Computed properties of HfZrCo4 (P-3m1)

HfZrCo4 was built from HfTiFe4 (P-3m1) by replacing Ti by Zr, then replacing Fe by Co.

The geometry is from r2SCAN (our DFT code, 500 eV cutoff) under symmetry constraints. Single-point runs followed with OFR2 (VASP). Values from PBEsol (our DFT code) and the machine-learned potential MACE-MPA-0 follow a separate relaxation.

Computing times, on virtual CPUs of a shared AMD EPYC server
Method | k-points | One run
r2SCAN (our DFT code) | 7×7×4 | 2.2 min on 1 CPU
PBEsol (our DFT code) | 7×7×4 | 71 s on 1 CPU
OFR2 (VASP) | 7×7×4 | not given
r2SCAN (our DFT code, second run) | 7×7×4 | 78 s on 1 CPU
HISS (our DFT code) | 7×7×4 | 2.8 min on 16 CPUs
HSE06 (our DFT code) | 7×7×4 | 2.4 min on 16 CPUs
MACE-MPA-0 | n/a | under 1 s on 1 CPU
PBEsol+DMFT (w2dynamics) | 8×8×4 | not given
One run is the wall time to compute the 12-atom cell from scratch, at fixed geometry with those k-points, plus any analysis of its bands, orbitals and charges, which differs between methods. DMFT's k-points and times are for primitive cells, which can have fewer atoms, and one run covers its bands and all the iterations of its loop.

r2SCAN tends to overstate a metal's moments. OFR2 is an orbital-free form of r2SCAN, made for metals, which takes the density's Laplacian in place of the kinetic energy density. The density of states is a broadened average over interpolated bands, and can be 20% or more from the value at the Fermi level itself. The spins were started parallel, and another order may lie lower.

The crystal is trigonal, P-3m1 (No. 164), with a = 4.872 Å, c = 8.056 Å. Its sites are Zr 2d (1/3, 2/3, 0.436); Co 1a (0, 0, 0), 1b (0, 0, 1/2), 6i (0.3366, 0.1683, 0.248); Hf 2d (1/3, 2/3, 0.062).

Property | r2SCAN | PBEsol | MACE-MPA-0 | OFR2
Formation energy (eV/atom) | −0.250 | −0.378 | −0.327 | n/a
Spin moment per atom (μB) | 0.76 | 0.31 | n/a | 0.50
Volume per atom (Å³) | 13.80 | 13.11 | 13.79 | n/a
Bulk modulus (GPa) | n/a | n/a | 165 | n/a
Density of states within 0.4 eV of E_F (states/eV per atom) | 1.07 | 1.26 | n/a | 1.24
Highest phonon at Γ (cm⁻¹) | n/a | 313 | 273 | n/a

It has no band gap in r2SCAN, and the states at the Fermi level are mainly Co d. Dynamical mean-field theory (PBEsol+DMFT in w2dynamics; U = 7.3 eV and J = 0.88 eV on Co d) describes the paramagnet at 600 K. Such results depend on U and J. The paramagnet is a Fermi liquid. It has a mass enhancement of 1.5 and no large unscreened d moment.

At 0 K, PBEsol finds no imaginary vibration at the zone centre.